GaAlNP (Cc)

The starting structure is that of GaN (F-43m), with 1/2 of the N replaced by P and 1/2 of the Ga replaced by Al in one ordered arrangement.

How was it computed?
Structure relaxed by r2SCAN in the program VASP. Also run on that structure: G0W0@HSE06 (VASP).

Computing times, on virtual CPUs of a shared Intel Xeon server
Method | k-points | One run
r2SCAN (VASP) | 6×6×6 | 5.1 min on 1 CPU
mBJ (VASP) | 6×6×6 | 4.6 min on 1 CPU
TM (VASP) | 6×6×6 | 5.8 min on 1 CPU
DD-RSH-CAM (VASP) | 4×4×3 | 3.4 min on 12 CPUs
HSE06 (VASP) | 3×3×3 | 2.4 min on 16 CPUs
G0W0@HSE06 (VASP) | 3×3×3 | 13 min on 16 CPUs
evGW0@r2SCAN (VASP) | 3×3×3 | 8.6 min on 16 CPUs
One run is the wall time to compute the 8-atom cell from scratch, at fixed geometry with those k-points, plus any analysis of its bands, orbitals and charges, which differs between methods. One run of DD-RSH-CAM (VASP) leaves out the run for its permittivity. Semilocal runs correct the energies, forces and stresses of HSE06 (VASP) for a coarse k-mesh, and a single run's time leaves them out.

The G0W0@HSE06 gap is rough, as its basis and k-mesh aren't fully converged. The formation energy's elemental references include orthorhombic P. A mobility here is the drift mobility that phonons alone allow, with no impurities, defects or alloy disorder; a Hall mobility can be 0.6 to 2 times that. It is from the Boltzmann equation at the r2SCAN geometry, with bands fitted to a separate HSE06 run and spin–orbit coupling added. The phonons and couplings are PBEsol's, as the program for them takes no meta-GGA. The phonons are adjusted to match the speeds of sound and zone-centre vibrations of r2SCAN (VASP), and PBEsol's permittivity is lowered by a rule tuned to measured ones. In tests with r2SCAN the mobility was 0.7 to 1.2 times the highest measured one for the purest crystals (Si, Ge, GaAs and InP). Across 33 crystals this ratio was typically 1.3, as it was with PBEsol, and between 0.8 and 5 in four cases out of five. A change of under about 10% can be numerical. For electrons and holes, two kinds of valley lie so close in energy that HSE06's usual error could change the mobility greatly.

Where are the atoms?
The crystal is monoclinic (Cc). Its primitive cell in extended XYZ format, in Å:
8
Lattice="3.5075 -3.5058 -0.0215 3.5075 3.5058 -0.0215 -3.538 0 4.8902" pbc="T T T"
N 2.655 -0.929 1.2
N 0.886 0.929 3.645
Al -1.14 -2.386 4.867
Al 0.629 2.386 2.422
P 2.612 2.642 1.202
P 0.843 -2.642 3.647
Ga 1.074 -0.676 2.436
Ga 2.843 0.676 -0.009

What is known of its stability?
At 0 K, r2SCAN finds no imaginary vibration at the zone centre.

What does the calculation predict?
Property | Method and value
Band gap (eV) | r2SCAN gives 2.00, G0W0@HSE06 gives 2.69
Formation energy (eV/atom) | r2SCAN gives −0.741
Volume per atom (Å³) | r2SCAN gives 14.97
Electron mobility at 300 K (mean over directions), in cm²/(V s) | r2SCAN gives 441

In r2SCAN the valence edge is mainly P p and N p. The self-consistent evGW0@r2SCAN in the program VASP gives a band gap of 2.58 eV. Local-orbital vdW-DF in the program SIESTA disagrees on the volume per atom, giving 16.07 Å³.